Computed properties of WMo2SnSe8 (P-6m2)

WMo2SnSe8 was modelled from WMo2ReSe8 (P-6m2; itself made from MoSe2 by substitution) by replacing Re by Sn.

Structure relaxed by PBE+D3(BJ) in the program GPAW.

Computing times, on virtual CPUs of a shared server
Method | k-points | One run
PBE+D3(BJ) (GPAW) | 11×11×1 | 2 min on 6 CPUs
One run is the wall time to compute the 12-atom cell from scratch, at fixed geometry with those k-points, plus any analysis of its bands, orbitals and charges, which differs between methods.

The density of states is a broadened average over interpolated bands, and can be 20% or more from the value at the Fermi level itself.

data_WMo2SnSe8
_symmetry_space_group_name_H-M 'P-6m2'
_symmetry_Int_Tables_number 187
_cell_length_a 3.335
_cell_length_b 3.335
_cell_length_c 26.036
_cell_angle_alpha 90
_cell_angle_beta 90
_cell_angle_gamma 120
loop_
_atom_site_label
_atom_site_fract_x
_atom_site_fract_y
_atom_site_fract_z
Se1 0.3333 0.6667 0.0763
Se2 0.6667 0.3333 0.1936
Se3 0.6667 0.3333 0.3206
Se4 0.3333 0.6667 0.4361
Mo1 0.3333 0.6667 0.2572
W1 0.6667 0.3333 0.5
Sn1 0.6667 0.3333 0

Method | Formation energy (eV/atom) | Volume per atom (Å³) | Density of states within 0.4 eV of E_F (states/eV per atom)
PBE+D3(BJ) | −0.440 | 20.89 | 0.20

It has no band gap in PBE+D3(BJ), and the states at the Fermi level are mainly Se p.